Crystal record: NaAgAuAs (C2/m)

This crystal was modelled from Na2AuSb (Cmcm) by replacing Sb by As, then making a 2 + 2 superlattice of Na and Ag (001) planes.

Structure relaxed by PBE in the program VASP. Relaxed separately: the machine-learned potential PET-OMAD-S.

Computing times, on virtual CPUs of a shared server
Method | k-points | One run
PBE (VASP) | 6×6×3 | 3.9 min on 4 CPUs
PET-OMAD-S | n/a | 1.3 s on 1 CPU
One run is the wall time to compute the 16-atom cell from scratch, at fixed geometry with those k-points, plus any analysis of its bands, orbitals and charges, which differs between methods.

A machine-learned potential finds that this structure, once disturbed, distorts and gains at least 5 meV per atom. The density of states is a broadened average over interpolated bands, and can be 20% or more from the value at the Fermi level itself. The orbitals' densities at the program's own Fermi level add up to more than the PBE density of states. Two such values in three are over 10% too low, and some by half.

{"space_group": "C2/m (No. 12)", "abc_angstrom": [6.617, 8.532, 11.909], "angles": [90, 90.19, 90], "sites": [["Ag", "8j", 0.1561, 0.1884, 0.3946], ["Na", "8j", 0.3299, 0.3155, 0.1376], ["As", "4i", 0.1927, 0, 0.1202], ["As", "4i", 0.1887, 0, 0.627], ["Au", "4i", 0.4752, 0, 0.259], ["Au", "2b", 0, 0.5, 0], ["Au", "2d", 0, 0.5, 0.5]]}

Property | Method and value
Formation energy (eV/atom) | PBE gives −0.198, PET-OMAD-S gives −0.149
Volume per atom (Å³) | PBE gives 21.01, PET-OMAD-S gives 19.54
Density of states within 0.4 eV of E_F (states/eV per atom) | PBE gives 0.14

It has no band gap in PBE.

At 0 K, PET-OMAD-S finds it unstable, with imaginary vibration at the zone centre (down to 35i cm⁻¹).